Relaxed structures: AgZnTe2

A uniaxial stress strained AgZnTe2 along [110]. Positive strain is tensile. The atoms and the rest of the lattice relaxed, so that the only stress is the imposed one.

AgZnTe2 (I-42d), relaxed in PBEsol (VASP):
{"group": "I-42d", "cell": {"a": 6.187, "c": 12.045}, "sites": [["Ag", "4a", 0, 0, 0], ["Te", "8d", 0.2382, 0.75, 0.625], ["Zn", "4b", 0, 0, 0.5]]}

AgZnTe2 (I-42d), -1.5% uniaxial strain along [110], relaxed in r2SCAN (VASP):
{"group": "Fdd2", "cell": {"a": 8.745, "b": 8.872, "c": 12.222}, "sites": [["Ag", "8a", 0, 0, 0.0008], ["Te", "16b", 0.0073, 0.2429, 0.624], ["Zn", "8a", 0, 0, 0.5011]]}

AgZnTe2 (I-42d), -1.5% uniaxial strain along [110], relaxed in PBEsol (VASP):
{"group": "Fdd2", "cell": {"a": 8.618, "b": 8.748, "c": 12.202}, "sites": [["Ag", "8a", 0, 0, 0.001], ["Te", "16b", 0.0059, 0.2442, 0.624], ["Zn", "8a", 0, 0, 0.5009]]}

AgZnTe2 (I-42d), +1.5% uniaxial strain along [110], relaxed in r2SCAN (VASP):
{"group": "Fdd2", "cell": {"a": 8.888, "b": 9.012, "c": 11.893}, "sites": [["Ag", "8a", 0, 0, 0.2513], ["Te", "16b", 0.0071, 0.2425, 0.8741], ["Zn", "8a", 0, 0, 0.7504]]}

AgZnTe2 (I-42d), +1.5% uniaxial strain along [110], relaxed in PBEsol (VASP):
{"group": "Fdd2", "cell": {"a": 8.756, "b": 8.88, "c": 11.881}, "sites": [["Ag", "8a", 0, 0, 0.2509], ["Te", "16b", 0.006, 0.2441, 0.8741], ["Zn", "8a", 0, 0, 0.751]]}

AgZnTe2 (I-42d), +3% uniaxial strain along [110], relaxed in r2SCAN (VASP):
{"group": "Fdd2", "cell": {"a": 8.903, "b": 9.145, "c": 11.73}, "sites": [["Ag", "8a", 0, 0, 0.2525], ["Te", "16b", 0.007, 0.2423, 0.8733], ["Zn", "8a", 0, 0, 0.7509]]}

AgZnTe2 (I-42d), +3% uniaxial strain along [110], relaxed in PBEsol (VASP):
{"group": "Fdd2", "cell": {"a": 8.77, "b": 9.012, "c": 11.717}, "sites": [["Ag", "8a", 0, 0, 0.2519], ["Te", "16b", 0.006, 0.244, 0.8732], ["Zn", "8a", 0, 0, 0.7516]]}

AgZnTe2 (I-42d), +3% uniaxial strain along [110], other dimensions held, relaxed in r2SCAN (VASP):
{"group": "Fdd2", "cell": {"a": 8.879, "b": 9.145, "c": 12.053}, "sites": [["Ag", "8a", 0, 0, 0.2524], ["Te", "16b", 0.0071, 0.2424, 0.8732], ["Zn", "8a", 0, 0, 0.7513]]}

AgZnTe2 (I-42d), +3% uniaxial strain along [110], other dimensions held, relaxed in PBEsol (VASP):
{"group": "Fdd2", "cell": {"a": 8.749, "b": 9.012, "c": 12.045}, "sites": [["Ag", "8a", 0, 0, 0.2517], ["Te", "16b", 0.006, 0.2443, 0.8731], ["Zn", "8a", 0, 0, 0.752]]}
